Relaxed structures: HfSiO4

In HfSiO4, every Hf atom was replaced by Zr or Sn. Each began in the structure of HfSiO4, and the atoms and the lattice relaxed within its symmetry.

ZrSiO4 (P-6m2), relaxed in PBEsol (VASP):
{"group": "P-6m2", "cell": {"a": 5.847, "c": 9.471}, "sites": [["O", "1a", 0, 0, 0], ["O", "1d", "1/3", "2/3", 0.5], ["O", "6n", 0.1516, 0.3032, 0.2277], ["Si", "2g", 0, 0, 0.1706], ["Zr", "2h", "1/3", "2/3", 0.2942]]}

ZrSiO4 (P-6m2), relaxed in WC (GPAW):
{"group": "P-6m2", "cell": {"a": 5.843, "c": 9.464}, "sites": [["O", "1a", 0, 0, 0], ["O", "1d", "1/3", "2/3", 0.5], ["O", "6n", 0.1523, 0.3046, 0.2289], ["Si", "2g", 0, 0, 0.1716], ["Zr", "2h", "1/3", "2/3", 0.295]]}

SnSiO4 (P-6m2), unstable to distortion according to a learned potential, relaxed in PBEsol (VASP):
{"group": "P-6m2", "cell": {"a": 5.751, "c": 9.391}, "sites": [["O", "1a", 0, 0, 0], ["O", "1d", "1/3", "2/3", 0.5], ["O", "6n", 0.153, 0.306, 0.2285], ["Si", "2g", 0, 0, 0.1718], ["Sn", "2h", "1/3", "2/3", 0.2966]]}

SnSiO4 (P-6m2), unstable to distortion according to a learned potential, relaxed in WC (GPAW):
{"group": "P-6m2", "cell": {"a": 5.755, "c": 9.399}, "sites": [["O", "1a", 0, 0, 0], ["O", "1d", "1/3", "2/3", 0.5], ["O", "6n", 0.1536, 0.3071, 0.2294], ["Si", "2g", 0, 0, 0.1725], ["Sn", "2h", "1/3", "2/3", 0.2973]]}
